Relaxed structures: ZrSiO4

In ZrSiO4, one Si atom in 8 was replaced by Ge or Sb. All runs used one cell of 48 atoms, in which the atoms and the lattice relaxed.

ZrSiO4 (I41/a), relaxed in r2SCAN+rVV10:
{"group": "I4_1/a", "origin": 2, "cell": {"a": 4.732, "c": 10.499}, "sites": [["O", "16f", 0.1569, 0.0088, 0.2973], ["Si", "4b", 0, 0.25, 0.625], ["Zr", "4a", 0, 0.25, 0.125]]}

Ge substituting for Si in ZrSiO4 (I41/a), 1 in 8, relaxed in HSE06:
{"group": "I-4", "cell": {"a": 6.712, "c": 20.999}, "sites": [["Ge", "2a", 0, 0, 0], ["O", "8g", 0.0412, 0.8009, 0.8359], ["O", "8g", 0.0413, 0.2966, 0.086], ["O", "8g", 0.0427, 0.7999, 0.3359], ["O", "8g", 0.043, 0.2992, 0.5869], ["O", "8g", 0.0488, 0.2082, 0.4611], ["O", "8g", 0.0508, 0.7083, 0.7115], ["O", "8g", 0.0508, 0.7079, 0.2113], ["O", "8g", 0.0571, 0.2206, 0.9595], ["Si", "2b", 0, 0, 0.5], ["Si", "2c", 0, 0.5, 0.25], ["Si", "2d", 0, 0.5, 0.75], ["Si", "8g", 0.2491, 0.2494, 0.1254], ["Zr", "4e", 0, 0, 0.2496], ["Zr", "4f", 0, 0.5, 0.0001], ["Zr", "8g", 0.2471, 0.7515, 0.6256]]}

Ge substituting for Si in ZrSiO4 (I41/a), 1 in 8, relaxed in PBEsol:
{"group": "I-4", "cell": {"a": 6.72, "c": 20.952}, "sites": [["Ge", "2a", 0, 0, 0], ["O", "8g", 0.0401, 0.8002, 0.8355], ["O", "8g", 0.0403, 0.2959, 0.0857], ["O", "8g", 0.0418, 0.2985, 0.5864], ["O", "8g", 0.0419, 0.7992, 0.3355], ["O", "8g", 0.0481, 0.2093, 0.4607], ["O", "8g", 0.0501, 0.7089, 0.2109], ["O", "8g", 0.0501, 0.7093, 0.7111], ["O", "8g", 0.0565, 0.2216, 0.959], ["Si", "2b", 0, 0, 0.5], ["Si", "2c", 0, 0.5, 0.25], ["Si", "2d", 0, 0.5, 0.75], ["Si", "8g", 0.2491, 0.2492, 0.1254], ["Zr", "4e", 0, 0, 0.2496], ["Zr", "4f", 0, 0.5, 0.0002], ["Zr", "8g", 0.2473, 0.7517, 0.6257]]}

Ge substituting for Si in ZrSiO4 (I41/a), 1 in 8, relaxed in r2SCAN:
{"group": "I-4", "cell": {"a": 6.726, "c": 21.083}, "sites": [["Ge", "2a", 0, 0, 0], ["O", "8g", 0.0416, 0.8009, 0.836], ["O", "8g", 0.0417, 0.2965, 0.0861], ["O", "8g", 0.0432, 0.7998, 0.336], ["O", "8g", 0.0433, 0.2992, 0.5869], ["O", "8g", 0.0487, 0.2078, 0.4612], ["O", "8g", 0.0508, 0.7079, 0.7116], ["O", "8g", 0.0508, 0.7075, 0.2113], ["O", "8g", 0.0573, 0.2203, 0.9596], ["Si", "2b", 0, 0, 0.5], ["Si", "2c", 0, 0.5, 0.25], ["Si", "2d", 0, 0.5, 0.75], ["Si", "8g", 0.2491, 0.2493, 0.1254], ["Zr", "4e", 0, 0, 0.2496], ["Zr", "4f", 0, 0.5, 0.0002], ["Zr", "8g", 0.2471, 0.7515, 0.6256]]}

Sb substituting for Si in ZrSiO4 (I41/a), 1 in 8, spin-polarized, relaxed in HSE06:
{"group": "I-4", "cell": {"a": 6.781, "c": 20.998}, "sites": [["O", "8g", 0.0396, 0.2885, 0.0857], ["O", "8g", 0.0402, 0.8019, 0.8353], ["O", "8g", 0.0442, 0.7976, 0.3348], ["O", "8g", 0.0453, 0.2079, 0.4608], ["O", "8g", 0.0494, 0.2951, 0.5882], ["O", "8g", 0.05, 0.707, 0.2111], ["O", "8g", 0.0504, 0.708, 0.712], ["O", "8g", 0.0729, 0.244, 0.9564], ["Sb", "2a", 0, 0, 0], ["Si", "2b", 0, 0, 0.5], ["Si", "2c", 0, 0.5, 0.25], ["Si", "2d", 0, 0.5, 0.75], ["Si", "8g", 0.2453, 0.2491, 0.1268], ["Zr", "4e", 0, 0, 0.2484], ["Zr", "4f", 0, 0.5, 0.5002], ["Zr", "8g", 0.2389, 0.7545, 0.6267]]}

Sb substituting for Si in ZrSiO4 (I41/a), 1 in 8, spin-polarized, relaxed in PBEsol:
{"group": "I-4", "cell": {"a": 6.789, "c": 20.947}, "sites": [["O", "8g", 0.0384, 0.2875, 0.0853], ["O", "8g", 0.0386, 0.8011, 0.835], ["O", "8g", 0.0437, 0.7971, 0.3343], ["O", "8g", 0.0446, 0.209, 0.4603], ["O", "8g", 0.0487, 0.2944, 0.5876], ["O", "8g", 0.049, 0.708, 0.2106], ["O", "8g", 0.0498, 0.7092, 0.7117], ["O", "8g", 0.0732, 0.245, 0.9559], ["Sb", "2a", 0, 0, 0], ["Si", "2b", 0, 0, 0.5], ["Si", "2c", 0, 0.5, 0.25], ["Si", "2d", 0, 0.5, 0.75], ["Si", "8g", 0.2452, 0.2488, 0.1268], ["Zr", "4e", 0, 0, 0.2485], ["Zr", "4f", 0, 0.5, 0.5001], ["Zr", "8g", 0.2392, 0.7549, 0.6268]]}

Sb substituting for Si in ZrSiO4 (I41/a), 1 in 8, spin-polarized, relaxed in r2SCAN:
{"group": "I-4", "cell": {"a": 6.797, "c": 21.078}, "sites": [["O", "8g", 0.0398, 0.2886, 0.0859], ["O", "8g", 0.0404, 0.8019, 0.8354], ["O", "8g", 0.0448, 0.7976, 0.3349], ["O", "8g", 0.045, 0.2074, 0.4608], ["O", "8g", 0.0499, 0.2954, 0.5882], ["O", "8g", 0.0501, 0.7066, 0.2112], ["O", "8g", 0.0503, 0.7076, 0.7121], ["O", "8g", 0.0737, 0.2439, 0.9566], ["Sb", "2a", 0, 0, 0], ["Si", "2b", 0, 0, 0.5], ["Si", "2c", 0, 0.5, 0.25], ["Si", "2d", 0, 0.5, 0.75], ["Si", "8g", 0.2453, 0.2489, 0.1267], ["Zr", "4e", 0, 0, 0.2484], ["Zr", "4f", 0, 0.5, 0.5001], ["Zr", "8g", 0.2388, 0.7547, 0.6268]]}

Sb substituting for Si in ZrSiO4 (I41/a), 1 in 8, spin-polarized, relaxed in r2SCAN+rVV10:
{"group": "I-4", "cell": {"a": 6.787, "c": 21.005}, "sites": [["O", "8g", 0.0397, 0.2887, 0.0857], ["O", "8g", 0.0402, 0.8019, 0.8353], ["O", "8g", 0.0449, 0.2074, 0.4606], ["O", "8g", 0.045, 0.7978, 0.3347], ["O", "8g", 0.05, 0.2955, 0.5879], ["O", "8g", 0.0501, 0.7066, 0.211], ["O", "8g", 0.0503, 0.7077, 0.712], ["O", "8g", 0.074, 0.2437, 0.9565], ["Sb", "2a", 0, 0, 0], ["Si", "2b", 0, 0, 0.5], ["Si", "2c", 0, 0.5, 0.25], ["Si", "2d", 0, 0.5, 0.75], ["Si", "8g", 0.2453, 0.2488, 0.1267], ["Zr", "4e", 0, 0, 0.2484], ["Zr", "4f", 0, 0.5, 0.5], ["Zr", "8g", 0.2389, 0.755, 0.6268]]}
